Relaxed structures: CoPdGe2Si2

Films of CoPdGe2Si2 with (11-20) faces were cut to different thicknesses. Each has the bulk's composition, and bare surfaces. The in-plane lattice was held at the bulk's, and all atoms relaxed.

CoPdGe2Si2 (R3m), relaxed in PBEsol:
{"group": "R3m", "cell": {"a": 3.959, "c": 19.955}, "sites": [["Co", "3a", 0, 0, 0.0006], ["Ge", "3a", 0, 0, 0.3701], ["Ge", "3a", 0, 0, 0.8835], ["Pd", "3a", 0, 0, 0.4988], ["Si", "3a", 0, 0, 0.1166], ["Si", "3a", 0, 0, 0.6304]]}

CoPdGe2Si2 (R3m), relaxed in r2SCAN+rVV10:
{"group": "R3m", "cell": {"a": 3.94, "c": 20.107}, "sites": [["Co", "3a", 0, 0, 0.0006], ["Ge", "3a", 0, 0, 0.3707], ["Ge", "3a", 0, 0, 0.8846], ["Pd", "3a", 0, 0, 0.4986], ["Si", "3a", 0, 0, 0.1155], ["Si", "3a", 0, 0, 0.6299]]}

The (11-20) surface of CoPdGe2Si2 (R3m), 4.0 Å film, relaxed in r2SCAN:
12
Lattice="7.0965 0.0268 0 -2.2238 6.4714 0 0 0 14.9794" pbc="T T F"
Pd 3.48 0.066 6.406
Ge 6.05 0.838 6.419
Ge 1.236 3.904 6.392
Co 5.941 3.297 6.555
Si 3.703 2.562 6.694
Si -1.132 5.605 6.712
Si -0.02 2.369 8.267
Si 2.591 5.797 8.286
Co 7.053 0.061 8.424
Ge 2.348 0.669 8.587
Pd 2.368 3.302 8.573
Ge 4.938 4.074 8.561

The (11-20) surface of CoPdGe2Si2 (R3m), 4.0 Å film, relaxed in PBEsol:
12
Lattice="7.033 0.0001 0 -2.2283 6.4845 0 0 0 14.9794" pbc="T T F"
Pd 3.446 0.045 6.38
Ge 5.942 0.855 6.421
Ge 1.226 3.922 6.393
Co 5.879 3.276 6.617
Si 3.642 2.526 6.696
Si -1.091 5.588 6.709
Si 0.023 2.346 8.271
Si 2.528 5.768 8.283
Co 6.994 0.034 8.362
Ge 2.34 0.679 8.586
Pd 2.332 3.287 8.599
Ge 4.827 4.098 8.558

The (11-20) surface of CoPdGe2Si2 (R3m), 4.0 Å film, relaxed in r2SCAN+rVV10:
12
Lattice="7.081 0.0285 0 -2.2173 6.4525 0 0 0 14.9794" pbc="T T F"
Pd 3.474 0.067 6.407
Ge 6.042 0.834 6.421
Ge 1.233 3.891 6.394
Co 5.93 3.288 6.547
Si 3.694 2.558 6.689
Si -1.134 5.593 6.706
Si -0.025 2.367 8.274
Si 2.585 5.784 8.291
Co 7.039 0.062 8.432
Ge 2.342 0.665 8.585
Pd 2.365 3.293 8.572
Ge 4.934 4.06 8.559

The (11-20) surface of CoPdGe2Si2 (R3m), 5.9 Å film, relaxed in r2SCAN:
18
Lattice="7.0965 0.0268 0 -2.2238 6.4714 0 0 0 16.9588" pbc="T T F"
Ge 0.977 3.903 6.133
Ge 6.026 0.867 6.489
Si 3.744 2.444 6.604
Co 5.883 3.233 6.647
Pd 1.379 6.395 6.638
Si -0.979 5.509 6.729
Co 0.174 0.049 8.479
Ge 2.299 0.997 8.479
Si -0.079 2.429 8.479
Pd 2.223 3.556 8.479
Ge 4.775 4.104 8.479
Si 2.837 5.899 8.479
Si -0.979 5.509 10.229
Co 5.883 3.233 10.312
Pd 1.379 6.395 10.32
Si 3.744 2.444 10.355
Ge 6.026 0.867 10.47
Ge 0.977 3.903 10.826

The (11-20) surface of CoPdGe2Si2 (R3m), 5.9 Å film, relaxed in PBEsol:
18
Lattice="7.033 0.0001 0 -2.2283 6.4845 0 0 0 16.9588" pbc="T T F"
Ge 1.033 3.909 6.211
Ge 5.983 0.842 6.465
Si 3.703 2.459 6.58
Co 5.851 3.224 6.638
Pd 1.32 6.447 6.578
Si -1.034 5.546 6.688
Co 0.092 0.03 8.479
Ge 2.254 0.909 8.479
Si -0.086 2.424 8.479
Pd 2.25 3.448 8.479
Ge 4.744 4.092 8.479
Si 2.679 5.847 8.479
Co 5.851 3.224 10.321
Si -1.034 5.546 10.271
Si 3.703 2.459 10.379
Pd 1.32 6.447 10.38
Ge 5.983 0.842 10.494
Ge 1.033 3.909 10.747

The (11-20) surface of CoPdGe2Si2 (R3m), 5.9 Å film, relaxed in r2SCAN+rVV10:
18
Lattice="7.081 0.0285 0 -2.2173 6.4525 0 0 0 16.9588" pbc="T T F"
Ge 0.987 3.883 6.15
Ge 6.019 0.858 6.482
Si 3.729 2.447 6.601
Co 5.872 3.225 6.644
Pd 1.376 6.38 6.634
Si -0.987 5.503 6.715
Co 0.167 0.051 8.479
Ge 2.294 0.982 8.479
Si -0.079 2.423 8.479
Pd 2.229 3.541 8.479
Ge 4.773 4.096 8.479
Si 2.825 5.885 8.479
Si -0.987 5.503 10.244
Co 5.872 3.225 10.315
Pd 1.376 6.38 10.325
Si 3.729 2.447 10.358
Ge 6.019 0.858 10.477
Ge 0.987 3.883 10.808

The (11-20) surface of CoPdGe2Si2 (R3m), 7.9 Å film, relaxed in r2SCAN:
24
Lattice="7.0965 0.0268 0 -2.2238 6.4714 0 0 0 18.9381" pbc="T T F"
Ge 1.206 3.858 6.274
Pd 3.555 0.023 6.436
Ge 6.111 0.804 6.39
Si 3.723 2.561 6.523
Co 5.962 3.261 6.603
Si -1.149 5.612 6.622
Si 2.66 5.8 8.344
Ge 2.189 0.784 8.39
Si -0.068 2.392 8.431
Co 7.079 0.028 8.546
Pd 2.415 3.314 8.546
Ge 4.873 4.109 8.493
Pd 3.527 0.078 10.392
Ge 5.985 0.873 10.445
Co 5.967 3.263 10.392
Ge 1.078 4.019 10.548
Si -1.18 5.627 10.507
Si 3.772 2.565 10.594
Si -0.037 2.376 12.316
Co 4.85 6.496 12.335
Si 2.612 5.797 12.415
Pd 2.443 3.259 12.502
Ge 4.999 4.04 12.548
Ge 2.318 0.622 12.664

The (11-20) surface of CoPdGe2Si2 (R3m), 7.9 Å film, relaxed in PBEsol:
24
Lattice="7.033 0.0001 0 -2.2283 6.4845 0 0 0 18.9381" pbc="T T F"
Ge 1.189 3.88 6.29
Pd 3.513 0.009 6.42
Ge 6.049 0.81 6.38
Si 3.681 2.521 6.545
Co 5.897 3.242 6.623
Si -1.144 5.595 6.62
Si 2.584 5.78 8.339
Ge 2.188 0.791 8.39
Si -0.075 2.396 8.447
Co 7.015 0 8.52
Ge 4.816 4.096 8.513
Pd 2.377 3.303 8.553
Pd 3.492 0.061 10.385
Ge 5.93 0.854 10.426
Co 5.9 3.242 10.418
Ge 1.074 4.033 10.549
Si -1.189 5.639 10.491
Si 3.698 2.538 10.6
Co 7.011 0 12.315
Si -0.03 2.352 12.319
Si 2.567 5.763 12.393
Pd 2.399 3.251 12.518
Ge 2.303 0.637 12.648
Ge 4.935 4.052 12.558

The (11-20) surface of CoPdGe2Si2 (R3m), 7.9 Å film, relaxed in r2SCAN+rVV10:
24
Lattice="7.081 0.0285 0 -2.2173 6.4525 0 0 0 18.9381" pbc="T T F"
Ge 1.214 3.842 6.285
Pd 3.545 0.02 6.434
Ge 6.098 0.802 6.396
Si 3.704 2.557 6.523
Co 5.95 3.251 6.602
Si -1.149 5.599 6.615
Si 2.653 5.784 8.346
Ge 2.188 0.783 8.388
Si -0.066 2.389 8.435
Co 7.064 0.033 8.548
Ge 4.865 4.099 8.492
Pd 2.413 3.304 8.557
Pd 3.522 0.078 10.381
Ge 5.974 0.873 10.446
Co 5.955 3.259 10.39
Si -1.174 5.616 10.504
Si 3.762 2.558 10.592
Ge 1.08 4.009 10.55
Si -0.041 2.372 12.323
Co 4.841 6.477 12.336
Si 2.595 5.783 12.415
Pd 2.437 3.246 12.504
Ge 4.99 4.028 12.542
Ge 2.323 0.615 12.653
